Relaxed structures: Ce2Si7

Films of Ce2Si7 with (110) faces were cut to different thicknesses. Each has the bulk's composition, and bare surfaces. The in-plane lattice was held at the bulk's, and all atoms relaxed.

The (110) surface of Ce2Si7 (Cmmm), 5.7 Å film, relaxed in r2SCAN:
9
Lattice="4.4542 0 0 0 6.0825 0 0 0 18.061" pbc="T T F"
Si 2.227 4.197 6.689
Si 0 5.325 7.408
Ce 0 2.341 7.675
Si 2.227 0.316 7.97
Si 2.227 4.061 9.03
Si 2.227 1.723 10.091
Ce 0 5.78 10.386
Si 0 2.797 10.653
Si 2.227 3.925 11.372

The (110) surface of Ce2Si7 (Cmmm), 5.7 Å film, relaxed in PBEsol:
9
Lattice="4.4065 0 0 0 6.0478 0 0 0 18.061" pbc="T T F"
Si 2.203 4.149 6.675
Si 0 5.287 7.409
Ce 0 2.333 7.702
Si 2.203 0.334 7.97
Si 2.203 4.038 9.03
Si 2.203 1.693 10.091
Ce 0 5.742 10.359
Si 0 2.788 10.652
Si 2.203 3.926 11.386

The (110) surface of Ce2Si7 (Cmmm), 11.4 Å film, relaxed in r2SCAN:
18
Lattice="4.4542 0 0 0 6.0825 0 0 0 23.7582" pbc="T T F"
Si 2.227 4.222 6.5
Si 0 5.221 7.302
Si 2.227 0.292 7.83
Ce 0 2.339 7.855
Si 2.227 4.157 8.894
Si 2.227 1.738 10.018
Ce 0 5.714 10.274
Si 0 2.747 10.844
Si 2.227 3.814 11.529
Si 2.227 0.264 12.23
Si 0 1.332 12.914
Ce 0 4.447 13.484
Si 2.227 2.34 13.74
Si 2.227 6.004 14.864
Ce 0 1.74 15.903
Si 2.227 3.786 15.928
Si 0 4.939 16.457
Si 2.227 5.939 17.258

The (110) surface of Ce2Si7 (Cmmm), 11.4 Å film, relaxed in PBEsol:
18
Lattice="4.4065 0 0 0 6.0478 0 0 0 23.7582" pbc="T T F"
Si 2.203 4.141 6.549
Si 0 5.184 7.341
Si 2.203 0.296 7.871
Ce 0 2.317 7.887
Si 2.203 4.108 8.949
Si 2.203 1.7 10.02
Ce 0 5.681 10.287
Si 0 2.733 10.842
Si 2.203 3.802 11.549
Si 2.203 0.253 12.21
Si 0 1.322 12.916
Ce 0 4.421 13.471
Si 2.203 2.355 13.738
Si 2.203 5.994 14.809
Ce 0 1.738 15.872
Si 2.203 3.759 15.887
Si 0 4.919 16.417
Si 2.203 5.961 17.209

The (110) surface of Ce2Si7 (Cmmm), 17.1 Å film, relaxed in r2SCAN:
27
Lattice="4.4542 0 0 0 6.0825 0 0 0 29.4555" pbc="T T F"
Si 2.227 4.279 6.498
Si 0 5.297 7.283
Si 2.227 0.351 7.813
Ce 0 2.403 7.815
Si 2.227 4.196 8.89
Si 2.227 1.779 9.966
Ce 0 5.765 10.261
Si 0 2.793 10.813
Si 2.227 3.844 11.531
Si 2.227 0.217 12.21
Si 0 1.343 12.871
Ce 0 4.461 13.575
Si 2.227 2.347 13.695
Si 2.227 0.018 14.728
Si 2.227 3.771 15.761
Ce 0 1.656 15.88
Si 0 4.774 16.585
Si 2.227 5.901 17.246
Si 2.227 2.274 17.924
Si 0 3.325 18.642
Ce 0 0.352 19.194
Si 2.227 4.338 19.49
Si 2.227 1.922 20.566
Ce 0 3.715 21.641
Si 2.227 5.766 21.643
Si 0 0.82 22.173
Si 2.227 1.838 22.958

The (110) surface of Ce2Si7 (Cmmm), 17.1 Å film, relaxed in PBEsol:
27
Lattice="4.4065 0 0 0 6.0478 0 0 0 29.4555" pbc="T T F"
Si 2.203 4.167 6.571
Si 0 5.222 7.347
Si 2.203 0.322 7.874
Ce 0 2.344 7.879
Si 2.203 4.118 8.97
Si 2.203 1.709 10.009
Ce 0 5.702 10.296
Si 0 2.751 10.837
Si 2.203 3.805 11.57
Si 2.203 0.194 12.212
Si 0 1.31 12.902
Ce 0 4.42 13.575
Si 2.203 2.341 13.707
Si 2.203 0.017 14.728
Si 2.203 3.742 15.749
Ce 0 1.663 15.881
Si 0 4.772 16.554
Si 2.203 5.889 17.244
Si 2.203 2.278 17.886
Si 0 3.331 18.618
Ce 0 0.381 19.16
Si 2.203 4.374 19.447
Si 2.203 1.965 20.485
Ce 0 3.738 21.576
Si 2.203 5.761 21.581
Si 0 0.861 22.109
Si 2.203 1.916 22.885

The (110) surface of Ce2Si7 (Cmmm), 22.8 Å film, relaxed in r2SCAN:
36
Lattice="4.4542 0 0 0 6.0825 0 0 0 35.1528" pbc="T T F"
Si 2.227 4.286 6.462
Si 0 5.292 7.265
Si 2.227 0.354 7.789
Ce 0 2.403 7.794
Si 2.227 4.206 8.856
Si 2.227 1.791 9.949
Ce 0 5.774 10.238
Si 0 2.805 10.79
Si 2.227 3.864 11.5
Si 2.227 0.245 12.185
Si 0 1.367 12.85
Ce 0 4.492 13.543
Si 2.227 2.38 13.656
Si 2.227 0.043 14.719
Si 2.227 3.809 15.712
Ce 0 1.703 15.868
Si 0 4.823 16.547
Si 2.227 5.922 17.239
Si 2.227 2.235 17.914
Si 0 3.333 18.605
Ce 0 0.371 19.285
Si 2.227 4.347 19.441
Si 2.227 2.031 20.434
Si 2.227 5.777 21.497
Ce 0 3.665 21.61
Si 0 0.707 22.303
Si 2.227 1.829 22.968
Si 2.227 4.293 23.652
Si 0 5.351 24.363
Ce 0 2.382 24.914
Si 2.227 0.283 25.204
Si 2.227 3.951 26.297
Si 2.227 1.72 27.364
Ce 0 5.754 27.359
Si 0 2.865 27.888
Si 2.227 3.871 28.691

The (110) surface of Ce2Si7 (Cmmm), 22.8 Å film, relaxed in PBEsol:
36
Lattice="4.4065 0 0 0 6.0478 0 0 0 35.1528" pbc="T T F"
Si 2.203 4.149 6.563
Si 0 5.196 7.354
Si 2.203 0.3 7.88
Ce 0 2.322 7.881
Si 2.203 4.102 8.964
Si 2.203 1.697 10.015
Ce 0 5.688 10.3
Si 0 2.738 10.84
Si 2.203 3.799 11.567
Si 2.203 0.192 12.216
Si 0 1.306 12.907
Ce 0 4.419 13.573
Si 2.203 2.342 13.701
Si 2.203 0.014 14.743
Si 2.203 3.746 15.742
Ce 0 1.676 15.89
Si 0 4.792 16.543
Si 2.203 5.885 17.263
Si 2.203 2.225 17.89
Si 0 3.318 18.61
Ce 0 0.387 19.263
Si 2.203 4.364 19.411
Si 2.203 2.049 20.409
Si 2.203 5.768 21.452
Ce 0 3.691 21.58
Si 0 0.756 22.246
Si 2.203 1.87 22.937
Si 2.203 4.311 23.586
Si 0 5.372 24.313
Ce 0 2.422 24.853
Si 2.203 0.365 25.138
Si 2.203 4.008 26.189
Si 2.203 1.762 27.272
Ce 0 5.788 27.272
Si 0 2.914 27.799
Si 2.203 3.961 28.589
